Relaxed structures: BN

Films of BN with (10-10) faces were cut to different thicknesses. Each has the bulk's composition, and bare surfaces. The in-plane lattice was held at the bulk's, and all atoms relaxed.

The (10-10) surface of BN (P63mc), 6.6 Å film, relaxed in PBEsol (VASP):
12
Lattice="2.5425 0 0 0 4.2053 0 0 0 18.1377" pbc="T T F"
B 1.271 0.166 5.219
N 1.271 1.584 5.219
B 0 2.269 5.219
N 0 3.687 5.218
N 0 1.325 9.067
B 1.271 2.009 9.068
N 1.271 3.427 9.07
B 0 4.112 9.069
B 1.271 0.166 12.919
N 1.271 1.584 12.92
B 0 2.269 12.919
N 0 3.687 12.919

The (10-10) surface of BN (P63mc), 8.8 Å film, relaxed in PBEsol (VASP):
16
Lattice="2.5425 0 0 0 4.2053 0 0 0 20.3395" pbc="T T F"
N 1.271 1.504 6.562
B 1.271 0.123 6.727
B 0 2.077 7.132
N 0 3.649 7.144
B 0 0.018 8.725
N 0 1.574 8.718
B 1.271 2.098 9.425
N 1.271 3.676 9.417
N 1.271 1.573 10.923
B 1.271 4.201 10.914
B 0 2.121 11.615
N 0 3.676 11.621
N 0 1.546 13.196
B 0 4.18 13.207
B 1.271 2.226 13.612
N 1.271 3.606 13.777

The (10-10) surface of BN (P63mc), 11.0 Å film, relaxed in PBEsol (VASP):
20
Lattice="2.5425 0 0 0 4.2053 0 0 0 22.5414" pbc="T T F"
N 1.271 1.504 6.561
B 1.271 0.123 6.728
B 0 2.076 7.134
N 0 3.649 7.147
B 0 0.02 8.724
N 0 1.574 8.715
B 1.271 2.096 9.428
N 1.271 3.676 9.421
B 1.271 0.003 10.905
N 1.271 1.575 10.913
B 0 2.105 11.636
N 0 3.678 11.629
N 0 1.573 13.121
B 0 4.198 13.113
B 1.271 2.122 13.818
N 1.271 3.677 13.826
N 1.271 1.546 15.394
B 1.271 4.179 15.407
B 0 2.226 15.813
N 0 3.606 15.98

The (10-10) surface of BN (P63mc), 13.2 Å film, relaxed in PBEsol (VASP):
24
Lattice="2.5425 0 0 0 4.2053 0 0 0 24.7433" pbc="T T F"
N 1.271 1.503 6.561
B 1.271 0.123 6.728
B 0 2.076 7.134
N 0 3.649 7.148
B 0 0.02 8.724
N 0 1.575 8.714
B 1.271 2.095 9.428
N 1.271 3.676 9.422
B 1.271 0.004 10.905
N 1.271 1.576 10.91
B 0 2.102 11.639
N 0 3.678 11.632
B 0 0 13.105
N 0 1.575 13.112
B 1.271 2.107 13.839
N 1.271 3.678 13.833
N 1.271 1.574 15.321
B 1.271 4.198 15.315
B 0 2.123 16.019
N 0 3.677 16.029
N 0 1.546 17.595
B 0 4.179 17.609
B 1.271 2.226 18.015
N 1.271 3.606 18.182
